Cu3Au5 (I4/mmm)

Cu3Au5 was derived from Cu (Fm-3m) by replacing 62.5% of the Cu by Au in an ordered pattern.

Structure relaxed by PBEsol in the program VASP. Relaxed separately: the machine-learned potential MACE-MPA-0 and r2SCAN (GPAW).

Computing times, on virtual CPUs of a shared server
Method | k-points | One run
PBEsol (VASP) | 10×10×10 | not given
r2SCAN (GPAW) | 10×10×10 | 11 min on 8 CPUs
MACE-MPA-0 | n/a | under 1 s on 1 CPU
One run is the wall time to compute the 8-atom cell from scratch, at fixed geometry with those k-points, plus any analysis of its bands, orbitals and charges, which differs between methods.

The density of states is a broadened average over interpolated bands, and can be 20% or more from the value at the Fermi level itself. The k-mesh alone can make changes of about 3% in the density of states, so its trend here is hardly resolved.

Formation energy (eV/atom): PBEsol gives −0.024, MACE-MPA-0 gives −0.008
Volume per atom (Å³): PBEsol gives 15.04, MACE-MPA-0 gives 16.02, r2SCAN gives 15.65
Bulk modulus (GPa): MACE-MPA-0 gives 134
Density of states at E_F (states/eV per atom): PBEsol gives 0.29, r2SCAN gives 0.28

It has no band gap in PBEsol, and the states at the Fermi level are mainly Au d and Cu d. The force field EAM disagrees on the bulk modulus, giving 213 GPa. Local-orbital PBE in the program SIESTA has no result, as its relaxation didn't settle in 14 steps.

At 0 K, MACE-MPA-0 finds no imaginary vibration in a supercell of 64 atoms.

data_Cu3Au5
_symmetry_space_group_name_H-M 'I4/mmm'
_symmetry_Int_Tables_number 139
_cell_length_a 5.621
_cell_length_b 5.621
_cell_length_c 7.619
_cell_angle_alpha 90
_cell_angle_beta 90
_cell_angle_gamma 90
loop_
_atom_site_label
_atom_site_fract_x
_atom_site_fract_y
_atom_site_fract_z
Au1 0.25 0.25 0.25
Au2 0 0 0
Cu1 0 0.5 0
Cu2 0 0 0.5